Triclinic Li2HgSiSe3Te from first principles

Li2HgSiSe3Te was built from Ag2HgSiSe3Te (Cm) by replacing Ag by Li, then rearranging the Li and Hg atoms into a pattern of space group P1.

How was it computed?
Structure relaxed by PBEsol in the program VASP. Also run on that structure: the hybrid HSE06 (VASP). Relaxed separately: the machine-learned potential MACE-MPA-0.

Computing times, on virtual CPUs of a shared Intel Xeon server
Method | k-points | One run
PBEsol (VASP) | 4×4×3 | not given
r2SCAN (GPAW) | 4×4×3 | 11 min on 8 CPUs
r2SCANh (VASP) | 2×2×2 | not given
HSE06 (VASP) | 2×2×2 | not given
MACE-MPA-0 | n/a | under 1 s on 1 CPU
One run is the wall time to compute the 16-atom cell from scratch, at fixed geometry with those k-points, plus any analysis of its bands, orbitals and charges, which differs between methods.

Spin-orbit coupling is left out of the properties listed below, though the crystal holds Hg and Te.

Where are the atoms?
The crystal is triclinic (P1). Its primitive cell in POSCAR format:
Li2HgSiSe3Te
1.0
4.6729 -3.2937 -4.1133
4.7427 -3.3074 4.2055
-4.9782 -6.7873 -0.0306
Si Se Li Hg Te
2 6 4 2 2
Direct
0.2315 0.238 0.2637
0.7415 0.7485 0.7614
0.3645 0.3636 0.4742
0.833 0.8653 0.9963
0.8261 0.4092 0.7489
0.3594 0.9017 0.2638
0.3927 0.8513 0.7461
0.8969 0.3467 0.2482
0.2603 0.7326 0.4956
0.8053 0.2234 0.9924
0.7409 0.2674 0.492
0.749 0.7252 0.2546
0.2268 0.7568 0.0069
0.227 0.2607 0.7418
0.3949 0.3488 0.0283
0.8673 0.8778 0.5301

What does the calculation predict?
Band gap (eV): PBEsol gives 0.82, HSE06 gives 1.73
Formation energy (eV/atom): PBEsol gives −0.625, MACE-MPA-0 gives −0.651
Volume per atom (Å³): PBEsol gives 25.15, MACE-MPA-0 gives 26.63
Bulk modulus (GPa): MACE-MPA-0 gives 27

In PBEsol the gap is direct in this ordered cell; the valence edge is mainly Te p and Se p.

What is known of its stability?
At 0 K, MACE-MPA-0 finds no imaginary vibration at the zone centre. In PBEsol another ordering, of space group P1, lies 10 meV/atom lower.